Trigonal HfTiRuN3 from first principles

This crystal was built from HfTiNbN3 (P3m1; itself made from HfN by substitution) by replacing Nb by W, then replacing W by Ru.

How was it computed?
GPAW relaxed the cell in PBE, with GPAW's PBE PAW data sets, plane waves to 850 eV, Gaussian smearing of 0.1 eV. A copy was also relaxed with the machine-learned potential PET-OMAD-S.

Computing times, on virtual CPUs of a shared server
Method | k-points | One run
PBE (GPAW) | 14×14×5 | 2.9 min on 4 CPUs
r2SCAN (VASP) | 14×14×5 | not given
PET-OMAD-S | n/a | under 1 s on 1 CPU
One run is the wall time to compute the 6-atom cell from scratch, at fixed geometry with those k-points, plus any analysis of its bands, orbitals and charges, which differs between methods.

The density of states is a broadened average over interpolated bands, and can be 20% or more from the value at the Fermi level itself.

Where are the atoms?
The crystal is trigonal (P3m1). Its primitive cell in JSON:
{"lattice_angstrom": [[3.2055, 0.0, 0.0], [-1.6028, 2.7761, 0.0], [0.0, 0.0, 7.0184]], "species": ["N", "N", "N", "Ti", "Ru", "Hf"], "fractional": [[0.3333, 0.6667, 0.175], [0.0, 0.0, 0.513], [0.6667, 0.3333, 0.8176], [0.6667, 0.3333, 0.3515], [0.3333, 0.6667, 0.6538], [0.0, 0.0, 0.9891]]}

What does the calculation predict?
Formation energy (eV/atom): PBE gives −0.911, PET-OMAD-S gives −1.158
Volume per atom (Å³): PBE gives 10.41, PET-OMAD-S gives 10.04
Bulk modulus (GPa): PET-OMAD-S gives 260
Density of states at E_F (states/eV per atom): PBE gives 0.44

It has no band gap in PBE, and the states at the Fermi level are mainly Ti d and Ru d.

What is known of its stability?
At 0 K, PET-OMAD-S finds no imaginary vibration in a supercell of 24 atoms.